Relaxed structures: SrTiO3

Films of SrTiO3 with (10-11) faces were cut to different thicknesses. Each has the bulk's composition, and bare surfaces. Indices refer to the conventional cell of the ordered crystal (R-3). The in-plane lattice was held at the bulk's, and all atoms relaxed.

SrTiO3 (R-3), relaxed in r2SCAN+D3(BJ):
{"group": "R-3", "cell": {"a": 5.362, "c": 15.751}, "sites": [["O", "18f", 0.0072, 0.5864, 0.9273], ["Sr", "6c", 0, 0, 0.1308], ["Ti", "6c", 0, 0, 0.3467]]}

The (10-11) surface of SrTiO3 (R-3), 4.4 Å film, relaxed in HSE06:
10
Lattice="5.3593 0 0 -2.6796 5.5118 0 0 0 16.8685" pbc="T T F"
O -0.275 5.002 6.393
Sr 3.009 3.752 6.908
Ti 2.649 0.262 7.926
O 1.372 1.842 7.936
O 3.843 1.889 8.199
O 1.516 4.95 8.67
Ti 0.031 1.065 8.943
O -1.372 4.997 8.932
Sr 2.35 3.087 9.961
O 0.275 1.837 10.475

The (10-11) surface of SrTiO3 (R-3), 4.4 Å film, relaxed in PBEsol:
10
Lattice="5.3549 0 0 -2.6774 5.4568 0 0 0 16.8685" pbc="T T F"
O -0.287 4.925 6.39
Sr 2.983 3.724 6.912
Ti 2.644 0.247 7.928
O 1.379 1.842 7.933
O 3.837 1.887 8.202
O 1.518 4.884 8.666
Ti 0.033 1.067 8.94
O -1.379 4.929 8.935
Sr 2.372 3.046 9.956
O 0.287 1.846 10.478

The (10-11) surface of SrTiO3 (R-3), 4.4 Å film, relaxed in r2SCAN:
10
Lattice="5.3782 0 0 -2.6891 5.5026 0 0 0 16.8685" pbc="T T F"
O -0.268 4.959 6.394
Sr 2.978 3.749 6.897
Ti 2.658 0.246 7.93
O 1.382 1.844 7.923
O 3.856 1.892 8.189
O 1.522 4.935 8.679
Ti 0.031 1.078 8.938
O -1.382 4.984 8.946
Sr 2.4 3.078 9.971
O 0.268 1.869 10.475

The (10-11) surface of SrTiO3 (R-3), 4.4 Å film, relaxed in r2SCAN+D3(BJ):
10
Lattice="5.3619 0 0 -2.681 5.4741 0 0 0 16.8685" pbc="T T F"
O -0.261 4.913 6.397
Sr 2.941 3.729 6.891
Ti 2.65 0.239 7.93
O 1.375 1.834 7.912
O 3.843 1.886 8.182
O 1.519 4.906 8.686
Ti 0.031 1.079 8.938
O -1.375 4.958 8.957
Sr 2.421 3.063 9.978
O 0.261 1.879 10.471

The (10-11) surface of SrTiO3 (R-3), 8.9 Å film, relaxed in HSE06:
20
Lattice="5.3593 0 0 -2.6796 5.5118 0 0 0 21.316" pbc="T T F"
O -0.277 5.151 6.394
Sr 3.146 3.781 6.765
Ti 2.848 0.404 7.896
O 1.503 1.898 7.941
O 1.889 5.125 8.239
O 4.037 2.034 8.269
Ti 0.195 1.213 9.066
O -0.95 5.228 9.194
Sr 2.674 3.372 9.904
O 0.5 2.429 10.46
O 4.859 0.225 10.856
Sr 0.006 4.794 11.412
O 3.629 2.937 12.122
Ti -0.195 1.441 12.25
O 1.322 0.62 13.047
O 0.79 3.04 13.077
O 3.856 0.756 13.375
Ti 2.511 2.25 13.42
Sr -0.467 4.385 14.551
O 2.957 3.015 14.923

The (10-11) surface of SrTiO3 (R-3), 8.9 Å film, relaxed in PBEsol:
20
Lattice="5.3549 0 0 -2.6774 5.4568 0 0 0 21.316" pbc="T T F"
O -0.281 5.089 6.384
Sr 3.145 3.737 6.779
Ti 2.846 0.388 7.899
O 1.525 1.899 7.96
O 4.048 2.023 8.257
O 1.884 5.054 8.252
Ti 0.198 1.198 9.07
O -0.964 5.144 9.187
Sr 2.678 3.323 9.911
O 0.491 2.423 10.47
O 4.864 0.204 10.846
Sr 0 4.762 11.405
O 3.642 2.94 12.129
Ti -0.198 1.429 12.246
O 1.307 0.604 13.059
O 0.793 3.03 13.064
O 3.83 0.728 13.356
Ti 2.509 2.239 13.417
Sr -0.467 4.347 14.537
O 2.959 2.995 14.932

The (10-11) surface of SrTiO3 (R-3), 8.9 Å film, relaxed in r2SCAN:
20
Lattice="5.3782 0 0 -2.6891 5.5026 0 0 0 21.316" pbc="T T F"
O -0.278 5.12 6.375
Sr 3.134 3.761 6.747
Ti 2.857 0.389 7.886
O 1.515 1.901 7.928
O 1.889 5.103 8.243
O 4.054 2.032 8.252
Ti 0.195 1.214 9.057
O -0.961 5.207 9.187
Sr 2.69 3.358 9.905
O 0.493 2.436 10.457
O 4.885 0.213 10.859
Sr -0.001 4.794 11.411
O 3.65 2.945 12.129
Ti -0.195 1.435 12.259
O 1.324 0.617 13.064
O 0.8 3.049 13.073
O 3.863 0.749 13.388
Ti 2.521 2.261 13.43
Sr -0.445 4.391 14.569
O 2.967 3.033 14.941

The (10-11) surface of SrTiO3 (R-3), 8.9 Å film, relaxed in r2SCAN+D3(BJ):
20
Lattice="5.3619 0 0 -2.681 5.4741 0 0 0 21.316" pbc="T T F"
O -0.277 5.074 6.378
Sr 3.1 3.729 6.739
Ti 2.845 0.379 7.887
O 1.505 1.89 7.92
O 4.039 2.021 8.248
O 1.881 5.068 8.249
Ti 0.193 1.206 9.058
O -0.96 5.181 9.194
Sr 2.687 3.337 9.905
O 0.49 2.428 10.455
O 4.871 0.208 10.861
Sr -0.006 4.773 11.411
O 3.641 2.929 12.122
Ti -0.193 1.43 12.258
O 1.323 0.615 13.068
O 0.8 3.042 13.067
O 3.857 0.746 13.396
Ti 2.517 2.257 13.429
Sr -0.419 4.381 14.577
O 2.958 3.036 14.938

The (10-11) surface of SrTiO3 (R-3), 13.3 Å film, relaxed in HSE06:
30
Lattice="5.3593 0 0 -2.6796 5.5118 0 0 0 25.7635" pbc="T T F"
O -0.283 5.078 6.384
Sr 3.058 3.769 6.797
Ti 2.805 0.38 7.866
O 1.448 1.853 7.86
O 3.983 2.019 8.271
O 1.829 5.106 8.308
Ti 0.167 1.215 9.034
O -1.005 5.22 9.158
Sr 2.74 3.358 10.008
O 0.507 2.498 10.375
O 4.92 0.3 10.889
Sr 0.069 4.844 11.293
Ti 0.004 1.577 12.187
O 3.813 2.98 12.174
O 1.596 0.795 12.807
O 1.083 3.186 12.956
O 4.226 1 13.589
Ti 2.676 2.404 13.576
Sr -0.069 4.648 14.471
O 3.119 3.681 14.874
O 2.173 1.483 15.388
Sr -0.06 0.623 15.755
O 1.005 4.272 16.605
Ti 2.513 2.766 16.73
O 4.055 1.962 17.492
O -1.829 4.386 17.456
O 1.232 2.128 17.904
Ti -0.126 3.601 17.897
Sr 4.981 0.212 18.966
O 0.283 4.415 19.379

The (10-11) surface of SrTiO3 (R-3), 13.3 Å film, relaxed in PBEsol:
30
Lattice="5.3549 0 0 -2.6774 5.4568 0 0 0 25.7635" pbc="T T F"
O -0.278 5.025 6.372
Sr 3.081 3.733 6.823
Ti 2.811 0.363 7.872
O 1.482 1.857 7.898
O 4.004 2 8.262
O 1.821 5.025 8.332
Ti 0.175 1.19 9.046
O -1.02 5.119 9.141
Sr 2.736 3.298 10.012
O 0.493 2.484 10.388
O 4.938 0.262 10.888
Sr 0.065 4.805 11.285
Ti 0.004 1.555 12.192
O 3.821 2.97 12.178
O 1.595 0.77 12.83
O 1.082 3.171 12.934
O 4.211 0.972 13.585
Ti 2.673 2.387 13.571
Sr -0.065 4.593 14.478
O 3.094 3.679 14.876
O 2.184 1.457 15.376
Sr -0.059 0.643 15.752
O 1.02 4.279 16.623
Ti 2.503 2.751 16.717
O -1.821 4.373 17.432
O 4.029 1.941 17.501
O 1.196 2.084 17.866
Ti -0.134 3.578 17.891
Sr 4.952 0.209 18.941
O 0.278 4.373 19.392

The (10-11) surface of SrTiO3 (R-3), 13.3 Å film, relaxed in r2SCAN:
30
Lattice="5.3782 0 0 -2.6891 5.5026 0 0 0 25.7635" pbc="T T F"
O -0.276 5.046 6.359
Sr 3.054 3.752 6.776
O 1.463 1.856 7.842
Ti 2.818 0.364 7.852
O 4.003 2.015 8.249
O 1.828 5.08 8.309
Ti 0.169 1.213 9.019
O -1.016 5.194 9.142
Sr 2.754 3.344 10.002
O 0.499 2.502 10.364
O 4.951 0.283 10.883
Sr 0.071 4.845 11.286
Ti 0.004 1.568 12.188
O 3.835 2.988 12.178
O 1.598 0.785 12.823
O 1.092 3.19 12.941
O 4.233 0.986 13.585
Ti 2.685 2.406 13.576
Sr -0.071 4.632 14.478
O 3.116 3.691 14.88
O 2.19 1.472 15.399
Sr -0.065 0.631 15.761
O 1.016 4.283 16.622
Ti 2.52 2.761 16.744
O 4.065 1.96 17.514
O -1.828 4.397 17.454
O 1.226 2.118 17.921
Ti -0.129 3.611 17.912
Sr 5.014 0.222 18.988
O 0.276 4.431 19.404

The (10-11) surface of SrTiO3 (R-3), 13.3 Å film, relaxed in r2SCAN+D3(BJ):
30
Lattice="5.3619 0 0 -2.681 5.4741 0 0 0 25.7635" pbc="T T F"
O -0.271 4.999 6.372
Sr 3.02 3.722 6.776
O 1.453 1.844 7.837
Ti 2.808 0.355 7.86
O 3.986 2.005 8.255
O 1.823 5.046 8.324
Ti 0.168 1.207 9.025
O -1.011 5.172 9.158
Sr 2.754 3.327 10.014
O 0.495 2.498 10.366
O 4.942 0.281 10.884
Sr 0.076 4.83 11.293
Ti 0.004 1.566 12.186
O 3.83 2.981 12.187
O 1.587 0.776 12.833
O 1.094 3.178 12.931
O 4.213 0.972 13.577
Ti 2.677 2.388 13.578
Sr -0.076 4.598 14.47
O 3.101 3.673 14.879
O 2.186 1.455 15.397
Sr -0.073 0.627 15.75
O 1.011 4.256 16.605
Ti 2.513 2.747 16.738
O -1.823 4.382 17.439
O 4.057 1.948 17.509
O 1.228 2.11 17.927
Ti -0.127 3.599 17.903
Sr 5.023 0.232 18.987
O 0.271 4.428 19.392

The (10-11) surface of SrTiO3 (R-3), 17.8 Å film, relaxed in HSE06:
40
Lattice="5.3593 0 0 -2.6796 5.5118 0 0 0 30.211" pbc="T T F"
O -0.322 5.127 6.451
Sr 3.072 3.777 6.775
Ti 2.81 0.416 7.935
O 1.458 1.91 7.929
O 3.991 2.061 8.29
O 1.878 5.163 8.251
Ti 0.157 1.248 9.063
O -0.963 5.288 9.265
Sr 2.657 3.421 9.953
O 0.466 2.504 10.456
O 4.827 0.286 10.86
Sr -0.035 4.871 11.523
O 3.623 2.902 12.108
Ti -0.16 1.564 12.158
O 1.337 0.764 12.989
O 0.877 3.148 13.121
O 3.968 0.891 13.459
Ti 2.541 2.38 13.572
O 3.112 3.734 14.763
Sr -0.018 4.619 14.817
Sr 0.018 0.689 15.394
O 2.248 1.574 15.448
Ti 2.818 2.928 16.639
O 1.391 4.417 16.752
O -0.877 2.16 17.09
O -1.337 4.543 17.222
O 1.736 2.406 18.103
Ti 0.16 3.743 18.053
Sr 0.035 0.437 18.688
O 0.532 5.022 19.351
O -0.466 2.804 19.755
Sr 2.702 1.887 20.258
O 0.963 0.02 20.946
Ti -0.157 4.06 21.148
O 1.369 3.247 21.921
O 3.481 0.145 21.96
O -1.458 3.398 22.282
Ti 2.55 4.892 22.276
Sr 2.288 1.531 23.436
O 0.322 0.181 23.76

The (10-11) surface of SrTiO3 (R-3), 17.8 Å film, relaxed in PBEsol:
40
Lattice="5.3549 0 0 -2.6774 5.4568 0 0 0 30.211" pbc="T T F"
O -0.315 5.068 6.452
Sr 3.087 3.728 6.789
Ti 2.825 0.398 7.95
O 1.498 1.912 7.96
O 4.018 2.049 8.285
O 1.892 5.09 8.263
Ti 0.177 1.23 9.079
O -0.958 5.205 9.276
Sr 2.669 3.366 9.955
O 0.467 2.491 10.476
O 4.839 0.251 10.856
Sr -0.029 4.819 11.534
O 3.624 2.877 12.115
Ti -0.16 1.532 12.168
O 1.326 0.722 13.025
O 0.86 3.109 13.126
O 3.946 0.841 13.448
Ti 2.535 2.349 13.574
O 3.086 3.719 14.763
Sr -0.02 4.562 14.831
Sr 0.02 0.693 15.38
O 2.269 1.536 15.448
Ti 2.82 2.906 16.637
O 1.409 4.414 16.763
O -0.86 2.146 17.085
O -1.326 4.533 17.186
Ti 0.16 3.723 18.043
O 1.731 2.378 18.096
Sr 0.029 0.436 18.677
O 0.516 5.004 19.355
O -0.467 2.764 19.735
Sr 2.686 1.889 20.256
O 0.958 0.05 20.935
Ti -0.177 4.025 21.132
O 3.463 0.165 21.948
O 1.336 3.206 21.926
O -1.498 3.343 22.251
Ti 2.529 4.857 22.261
Sr 2.268 1.527 23.422
O 0.315 0.187 23.759

The (10-11) surface of SrTiO3 (R-3), 17.8 Å film, relaxed in r2SCAN:
40
Lattice="5.3782 0 0 -2.6891 5.5026 0 0 0 30.211" pbc="T T F"
O -0.314 5.101 6.42
Sr 3.075 3.756 6.74
Ti 2.832 0.401 7.915
O 1.483 1.915 7.909
O 1.892 5.141 8.233
O 4.021 2.06 8.26
Ti 0.167 1.247 9.044
O -0.96 5.265 9.248
Sr 2.679 3.404 9.932
O 0.466 2.505 10.445
O 4.855 0.266 10.841
Sr -0.033 4.857 11.514
O 3.636 2.899 12.1
Ti -0.16 1.545 12.153
O 1.334 0.74 13.001
O 0.872 3.135 13.116
O 3.972 0.866 13.444
Ti 2.548 2.376 13.565
O 3.107 3.74 14.759
Sr -0.018 4.607 14.821
Sr 0.018 0.692 15.39
O 2.271 1.559 15.452
Ti 2.83 2.923 16.646
O 1.406 4.433 16.767
O -0.872 2.164 17.095
O -1.334 4.559 17.21
O 1.743 2.4 18.111
Ti 0.16 3.754 18.058
Sr 0.033 0.442 18.697
O 0.523 5.033 19.37
O -0.466 2.794 19.766
Sr 2.699 1.895 20.279
O 0.96 0.034 20.963
Ti -0.167 4.052 21.167
O 3.486 0.158 21.978
O 1.357 3.239 21.951
O -1.483 3.384 22.302
Ti 2.547 4.898 22.296
Sr 2.303 1.543 23.471
O 0.314 0.198 23.791

The (10-11) surface of SrTiO3 (R-3), 17.8 Å film, relaxed in r2SCAN+D3(BJ):
40
Lattice="5.3619 0 0 -2.681 5.4741 0 0 0 30.211" pbc="T T F"
O -0.311 5.061 6.436
Sr 3.045 3.727 6.743
Ti 2.824 0.394 7.928
O 1.478 1.907 7.915
O 1.889 5.108 8.249
O 4.01 2.052 8.269
Ti 0.169 1.241 9.058
O -0.954 5.243 9.27
Sr 2.679 3.385 9.943
O 0.465 2.5 10.455
O 4.843 0.262 10.849
Sr -0.03 4.834 11.525
O 3.624 2.886 12.108
Ti -0.16 1.538 12.16
O 1.327 0.729 13.014
O 0.864 3.117 13.122
O 3.957 0.853 13.445
Ti 2.539 2.359 13.57
O 3.093 3.726 14.759
Sr -0.018 4.581 14.825
Sr 0.018 0.691 15.386
O 2.269 1.546 15.452
Ti 2.823 2.912 16.641
O 1.405 4.419 16.766
O -0.864 2.155 17.089
O -1.327 4.543 17.197
O 1.738 2.386 18.103
Ti 0.16 3.734 18.051
Sr 0.03 0.437 18.686
O 0.519 5.01 19.362
O -0.465 2.772 19.756
Sr 2.683 1.887 20.268
O 0.954 0.028 20.941
Ti -0.169 4.031 21.154
O 1.352 3.22 21.942
O 3.473 0.163 21.962
O -1.478 3.365 22.296
Ti 2.538 4.877 22.283
Sr 2.316 1.545 23.468
O 0.311 0.211 23.775
